Relaxed structures: Be2HgZnS4

One point defect at a time was put into Be2HgZnS4: Hg vacancy; Li interstitial. The perfect cell has 32 atoms. Its lattice was held, and the atoms relaxed.

Be2HgZnS4 (Cm), relaxed in r2SCAN:
{"group": "Cm", "cell": {"a": 12.526, "b": 3.687, "c": 6.438, "beta": 99.64}, "sites": [["Be", "2a", 0.2475, 0, 0.7429], ["Be", "2a", 0.2545, 0.5, 0.2571], ["Hg", "2a", 0.0112, 0, 0.0051], ["S", "2a", 0.1897, 0.5, 0.5629], ["S", "2a", 0.2103, 0, 0.071], ["S", "2a", 0.414, 0, 0.7856], ["S", "2a", 0.4227, 0.5, 0.3251], ["Zn", "2a", 0.0001, 0.5, 0.5002]]}

Be2HgZnS4 (Cm), relaxed in r2SCAN+rVV10:
{"group": "Cm", "cell": {"a": 12.497, "b": 3.671, "c": 6.408, "beta": 99.61}, "sites": [["Be", "2a", 0.2473, 0, 0.743], ["Be", "2a", 0.2543, 0.5, 0.2572], ["Hg", "2a", 0.0117, 0, 0.0052], ["S", "2a", 0.1895, 0.5, 0.5628], ["S", "2a", 0.2105, 0, 0.071], ["S", "2a", 0.4138, 0, 0.7856], ["S", "2a", 0.4226, 0.5, 0.3249], ["Zn", "2a", 0.0004, 0.5, 0.5002]]}

A neutral Hg vacancy in Be2HgZnS4 (Cm), 32-atom cell, relaxed in r2SCAN:
31
Lattice="6.2628 -5.5307 0.027 5.1571 1.8436 6.3693 -1.1057 -7.3743 6.3423" pbc="T T T"
Be 2.893 -1.733 1.579
S 4.998 -5.529 1.895
Zn 5.737 -7.301 3.113
Zn 5.698 -3.744 3.104
S 1.782 -5.525 3.609
S 7.997 -3.701 3.585
S 1.785 -1.803 3.589
Be 8.57 -5.477 4.748
Be 2.274 -3.659 4.727
Be 2.247 -7.387 4.843
S 4.36 -7.438 4.981
S 4.358 -3.617 4.999
S 4.348 0.356 5.133
Hg 5.221 -9.405 6.352
Hg 5.275 -5.545 6.366
Hg 5.243 -1.638 6.362
S 7.684 -9.23 6.811
S 1.343 -7.374 6.775
S 7.701 -5.541 6.845
S 7.685 -1.825 6.827
Be 1.775 -5.628 7.902
Be 8.042 -7.396 8.034
Be 8.094 -3.679 8.03
S 3.839 -5.535 8.41
S 3.839 -9.173 8.459
S 10.103 -7.416 8.499
Zn 4.607 -7.338 9.629
Zn 4.605 -3.739 9.634
S 6.941 -7.408 9.984
Be 7.454 -9.287 11.106
S 9.504 -9.581 11.508

A neutral Hg vacancy in Be2HgZnS4 (Cm), 32-atom cell, relaxed in PBEsol:
31
Lattice="6.2119 -5.4957 0.025 5.1134 1.8319 6.3207 -1.0986 -7.3276 6.2957" pbc="T T T"
Be 2.86 -1.728 1.568
S 4.967 -5.495 1.831
Zn 5.701 -7.243 3.073
Zn 5.66 -3.731 3.065
S 1.777 -5.493 3.58
S 7.941 -3.676 3.554
S 1.782 -1.79 3.559
Be 8.502 -5.442 4.717
Be 2.249 -3.639 4.689
Be 2.226 -7.34 4.796
S 4.331 -7.388 4.931
S 4.327 -3.599 4.951
S 4.318 0.382 5.126
Hg 5.166 -9.334 6.299
Hg 5.211 -5.512 6.323
Hg 5.182 -1.641 6.307
S 1.326 -7.326 6.721
S 7.621 -9.173 6.758
S 7.633 -5.505 6.788
S 7.617 -1.811 6.774
Be 1.748 -5.587 7.851
Be 7.965 -7.349 7.968
Be 8.016 -3.655 7.96
S 3.806 -9.115 8.397
S 10.018 -7.368 8.436
S 3.803 -5.5 8.36
Zn 4.566 -7.296 9.579
Zn 4.564 -3.712 9.581
S 6.89 -7.36 9.913
Be 7.393 -9.225 11.028
S 9.431 -9.546 11.452

A neutral Hg vacancy in Be2HgZnS4 (Cm), 32-atom cell, relaxed in r2SCAN+rVV10:
31
Lattice="6.2487 -5.5059 0.0297 5.1483 1.8353 6.3428 -1.1003 -7.3412 6.3131" pbc="T T T"
Be 2.879 -1.724 1.574
S 4.997 -5.505 1.87
Zn 5.729 -7.265 3.1
Zn 5.688 -3.728 3.087
S 1.782 -5.502 3.591
S 7.979 -3.682 3.572
S 1.784 -1.793 3.576
Be 8.554 -5.449 4.735
Be 2.27 -3.643 4.706
Be 2.238 -7.354 4.82
S 4.35 -7.407 4.959
S 4.351 -3.598 4.976
S 4.347 0.377 5.124
Hg 5.214 -9.362 6.326
Hg 5.272 -5.521 6.337
Hg 5.237 -1.632 6.335
S 1.32 -7.341 6.74
S 7.67 -9.189 6.783
S 7.69 -5.516 6.817
S 7.672 -1.816 6.801
Be 1.767 -5.603 7.867
Be 8.027 -7.365 8.002
Be 8.082 -3.663 7.997
S 3.83 -9.127 8.422
S 3.831 -5.513 8.37
S 10.085 -7.385 8.468
Zn 4.604 -7.304 9.594
Zn 4.602 -3.727 9.596
S 6.931 -7.376 9.943
Be 7.444 -9.248 11.062
S 9.494 -9.559 11.472

A neutral Li interstitial in Be2HgZnS4 (Cm), 32-atom cell, spin-polarized, relaxed in r2SCAN:
33
Lattice="6.2628 -5.5307 0.027 5.1571 1.8436 6.3693 -1.1057 -7.3743 6.3423" pbc="T T T"
Be 2.912 -1.83 1.572
S 4.969 -5.495 2.019
Zn 5.65 -7.317 3.19
Zn 5.683 -3.675 3.168
S 1.737 -5.549 3.515
S 1.705 -1.79 3.48
S 7.969 -3.686 3.645
Be 2.179 -3.585 4.521
Be 2.323 -7.445 4.601
Be 8.596 -5.565 4.715
S 4.161 -3.621 4.856
S 4.387 0.003 4.91
S 4.314 -7.155 5.023
Li 3.146 -5.429 6.033
Hg 5.248 -9.031 6.296
Hg -0.996 -7.334 6.279
Hg 5.258 -1.804 6.379
S 7.662 -9.237 6.807
S 1.421 -7.371 6.757
S 7.988 -5.63 6.782
Hg 5.653 -4.762 6.755
S 7.731 -1.815 6.776
Be 8.125 -3.696 7.93
Be 8.127 -7.418 7.965
Be 1.658 -5.55 8.087
S 3.835 -9.225 8.354
S 3.701 -5.577 8.391
S 10.127 -7.378 8.479
Zn 4.639 -7.391 9.43
Zn 4.579 -3.748 9.493
S 6.932 -7.381 9.873
Be 7.445 -9.197 11.081
S 9.481 -9.145 11.344

A neutral Li interstitial in Be2HgZnS4 (Cm), 32-atom cell, spin-polarized, relaxed in PBEsol:
33
Lattice="6.2119 -5.4957 0.025 5.1134 1.8319 6.3207 -1.0986 -7.3276 6.2957" pbc="T T T"
Be 2.878 -1.82 1.563
S 4.912 -5.464 1.998
Zn 5.649 -3.664 3.138
Zn 5.611 -7.269 3.166
S 1.739 -5.511 3.503
S 1.702 -1.782 3.453
S 7.915 -3.663 3.608
Be 2.151 -3.565 4.527
Be 2.306 -7.39 4.582
Be 8.512 -5.527 4.662
S 4.146 -3.61 4.83
S 4.347 0.006 4.868
S 4.298 -7.095 4.999
Li 3.117 -5.399 5.986
Hg 5.183 -8.99 6.247
Hg -1.001 -7.29 6.238
Hg 5.208 -1.786 6.326
S 7.6 -9.177 6.741
S 1.411 -7.324 6.697
S 7.909 -5.595 6.718
Hg 5.601 -4.691 6.748
S 7.67 -1.796 6.718
Be 8.043 -7.37 7.901
Be 8.018 -3.672 7.866
Be 1.636 -5.519 8.001
S 3.801 -9.174 8.297
S 3.675 -5.553 8.323
S 10.037 -7.325 8.411
Zn 4.616 -7.352 9.361
Zn 4.558 -3.723 9.408
S 6.888 -7.336 9.797
Be 7.376 -9.138 10.988
S 9.408 -9.091 11.245

A neutral Li interstitial in Be2HgZnS4 (Cm), 32-atom cell, spin-polarized, relaxed in r2SCAN+rVV10:
33
Lattice="6.2487 -5.5059 0.0297 5.1483 1.8353 6.3428 -1.1003 -7.3412 6.3131" pbc="T T T"
Be 2.905 -1.825 1.568
S 4.954 -5.472 2.009
Zn 5.642 -7.285 3.177
Zn 5.675 -3.663 3.16
S 1.736 -5.526 3.503
S 1.701 -1.781 3.461
S 7.951 -3.671 3.634
Be 2.169 -3.57 4.505
Be 2.321 -7.41 4.59
Be 8.574 -5.541 4.694
S 4.151 -3.597 4.839
S 4.377 0.008 4.885
S 4.314 -7.11 5.008
Li 3.136 -5.399 6.007
Hg 5.243 -8.987 6.268
Hg -0.985 -7.298 6.251
Hg 5.255 -1.783 6.354
S 1.424 -7.34 6.723
Hg 5.641 -4.732 6.723
S 7.649 -9.199 6.78
S 7.969 -5.61 6.754
S 7.719 -1.808 6.751
Be 8.109 -7.388 7.936
Be 8.101 -3.684 7.898
Be 1.655 -5.528 8.048
S 3.831 -9.188 8.318
S 3.697 -5.556 8.348
S 10.108 -7.347 8.447
Zn 4.642 -7.36 9.386
Zn 4.58 -3.738 9.45
S 6.923 -7.349 9.834
Be 7.43 -9.157 11.034
S 9.464 -9.101 11.295
